Tetragonal Mg6VO8 from first principles

The starting structure is that of Ni6MnO8 (Fm-3m), with Mn replaced by V, and Ni replaced by Mg.

VASP relaxed the atoms and the lattice in PBE+U, with PBE PAW potentials (O, Mg, V_pv), a 520 eV cutoff, Gaussian smearing of 0.05 eV, U = 3.25 eV on V d and 5×5×5 k-points along the computed cell's own vectors. r2SCAN was run once at that geometry, with no U, from the same starting spins. The spins are collinear and spin–orbit coupling is left out, so no moment has an orbital part. An atom's moment is the part within a sphere round it, so the atoms' moments needn't add up to the cell's. In a test, such moments on V to Ni lay typically 0.2 to 0.4 μB from measured ordered moments.

Computing times, on virtual CPUs of a shared server
Method | k-points | Work | Runs | Total CPU time
PBE+U (VASP) | 5×5×5 | 1 cell of 15 atoms, relaxed | 15 | 4.5 h
r2SCAN (VASP) | 5×5×5 | 1 cell of 15 atoms, fixed geometry | 1 | 61 min
A total includes any relaxation, mostly from another method's geometry, and further runs for band edges, spin states, other properties or references, whose cells and meshes can differ.

The PBE+U formation energy is against the pure elements, each relaxed by the same method but with no U on V. It includes the fitted corrections of Wang et al. (2021) that the Materials Project uses: −0.687 eV for each O and −1.700 eV for each V. In a test on known compounds, such values lay typically 0.05 eV per atom from measured enthalpies, and over 0.18 in one case of ten. It doesn't show whether the crystal is stable against other compounds.

The crystal is tetragonal (I4/mmm). Its 15-atom cell in POSCAR format:
Mg6VO8
1.0
0 4.2182 4.2615
4.2615 0 4.2615
4.2615 4.2182 0
O Mg V
8 6 1
Direct
0.7644 0.7667 0.2339
0.7689 0.2277 0.7729
0.2254 0.7712 0.2293
0.7644 0.2322 0.2339
0.2299 0.7667 0.7683
0.2299 0.2322 0.7683
0.2472 0.2494 0.2511
0.7472 0.7494 0.7511
0.9972 0.9994 0.5011
0.9972 0.4994 0.0011
0.4972 0.9994 0.5011
0.4972 0.9994 0.0011
0.9972 0.4994 0.5011
0.4972 0.4994 0.0011
0.9972 0.9994 0.0011

Spin moments in μB, in the same order of atoms:
PBE+U: 0.00 −0.02 −0.02 0.00 0.00 0.00 0.00 0.00 0.00 0.00 0.00 0.00 0.00 0.00 0.98
r2SCAN: 0.01 −0.03 −0.03 0.01 0.01 0.01 0.00 0.00 0.00 0.00 0.00 0.00 0.00 0.00 0.96

Property | Method and value
Net spin moment of the 15-atom cell | PBE+U gives 1.00 μB, r2SCAN gives 1.00 μB
Formation energy | PBE+U gives −2.955 eV/atom
Volume | PBE+U gives 10.21 Å³ per atom

In PBE+U the state given has parallel spins, and a gap at the computed k-points. Its spins started with sizes of 3 μB on V. The crystal was relaxed from a start with parallel spins. No other order was tried, so the true one is left open. While the symmetry was kept, the lowest of these states had partly filled d levels and no gap. So it was relaxed again with no symmetry, which lets the d orbitals fill otherwise. That lowered it by 42 meV per atom, and gave the structure and values here. The orders weren't compared again. Any distortions of under 0.02 Å were then averaged out. The crystal started in the space group Fm-3m and ended in I4/mmm. That change may belong to this one state at 0 K, and need not be seen in a sample.